Relaxed structures: GeSi5N8

One point defect at a time was put into GeSi5N8: Si vacancy (site 1 of 2); Ge-on-Si antisite (site 1 of 2). The perfect cell has 28 atoms. Its lattice was held, and the atoms relaxed.

A neutral Si vacancy (site 1 of 2) in GeSi5N8 (I-4), 28-atom cell, spin-polarized, relaxed in PBEsol (Quantum ESPRESSO):
27
Lattice="-6.5015 0 0 0 -6.5015 0 0 0 6.5482" pbc="T T T"
Si -6.472 -6.481 0.033
N -2.995 -5.018 0.537
N -3.483 -1.443 0.531
Si -1.627 -4.041 0.819
Si -4.876 -2.44 0.827
N -0.268 -5.074 1.055
N -6.286 -1.411 1.054
Ge -3.307 -6.472 1.626
N -1.865 -3.049 2.209
N -4.737 -3.42 2.295
Si -5.731 -4.885 2.449
Si -0.827 -1.654 2.466
N -4.812 -6.318 2.584
N -1.831 -0.252 2.71
Si -3.25 -3.257 3.265
N -0.188 -4.768 3.909
N -6.379 -1.74 3.88
Si -1.621 -5.743 4.113
N -3.072 -4.739 4.224
N -3.283 -1.862 4.236
Ge -6.48 -3.215 4.897
N -1.386 -0.232 5.538
N -5.035 -6.262 5.707
Si -4.033 -4.889 5.705
Si -2.431 -1.643 5.685
N -4.958 -3.414 5.924
N -1.416 -3.016 6.018
